Relaxed structures: MgTaNbO6

One point defect at a time was put into MgTaNbO6: Ta vacancy; Nb-on-Ta antisite. The perfect cell has 36 atoms. Its lattice was held, and the atoms relaxed.

A neutral Ta vacancy in MgTaNbO6 (P42nm), 36-atom cell, spin-polarized, relaxed in PBE (VASP):
35
Lattice="-4.7725 4.7725 0 -4.7725 -4.7725 0 4.7725 0 9.2364" pbc="T T T"
O -6.261 3.244 0.004
O -6.247 -1.449 0.139
Mg -0.012 -0.028 0.12
O -3.428 1.366 0.227
Nb -2.397 2.368 1.388
Nb -2.286 -2.369 1.54
O -3.835 -1.045 1.591
O -5.786 0.918 1.612
O -0.964 0.952 1.684
O -3.821 3.8 1.695
O -1.436 -1.407 2.943
O -3.358 -3.343 3.017
Ta -4.731 -0.069 3.022
O -3.397 1.353 3.036
O -6.213 -1.442 3.061
Ta 0.051 0.052 3.079
O -5.733 0.946 4.546
Mg -2.396 -2.296 4.594
O -3.918 -0.903 4.631
Mg -2.438 2.317 4.555
O 0.914 -0.906 4.669
O -0.883 0.916 4.678
O -1.156 -1.146 5.703
Nb -5.012 0.026 6.05
O 1.566 1.507 6.102
O -3.387 1.385 6.22
O -1.476 3.317 6.213
Nb 0.297 0.27 6.292
O 0.996 -0.966 7.628
O -3.974 -0.821 7.64
O -0.942 0.989 7.616
O -0.788 -4.01 7.705
Ta -2.489 2.26 7.673
Mg -0.05 -0.071 9.22
O -3.298 1.439 9.225

A neutral Nb-on-Ta antisite in MgTaNbO6 (P42nm), 36-atom cell, relaxed in PBE (VASP) (doubtful: the cells may differ in a second way, such as a distortion that only some of them made, so their differences needn't come from the stated change):
36
Lattice="-4.7725 4.7725 0 -4.7725 -4.7725 0 4.7725 0 9.2364" pbc="T T T"
O -3.306 -3.283 0.007
O -6.256 -1.477 0.007
O -1.497 -1.481 0.009
Mg -4.789 0.021 0.006
Mg -0.019 -0.008 0.014
O -3.3 1.494 0.014
Nb -2.555 -2.396 1.56
O -3.838 -0.953 1.63
O -5.761 0.977 1.62
O -0.987 0.979 1.627
Nb -2.572 2.328 1.565
O -3.832 3.814 1.639
O -3.37 -3.356 3.007
O -6.231 -1.436 3.012
O -1.452 -1.428 2.999
O -3.375 1.408 3.02
Ta -4.958 0.007 3.076
Ta -0.145 0.012 3.078
Mg -2.375 -2.384 4.622
O -3.876 -0.903 4.624
O 0.891 -0.892 4.629
O -5.693 0.901 4.625
O -0.917 0.908 4.631
Mg -2.395 2.389 4.631
O -1.429 -1.412 6.234
Nb -4.617 -0.048 6.181
Nb 0.168 0.036 6.179
O 1.437 1.442 6.241
O -1.426 3.368 6.245
O -3.353 1.431 6.253
O -0.955 -3.811 7.628
O -3.813 -0.969 7.63
O 0.955 -0.967 7.623
O -0.962 0.961 7.614
Nb -2.175 -2.336 7.694
Ta -2.272 2.408 7.693
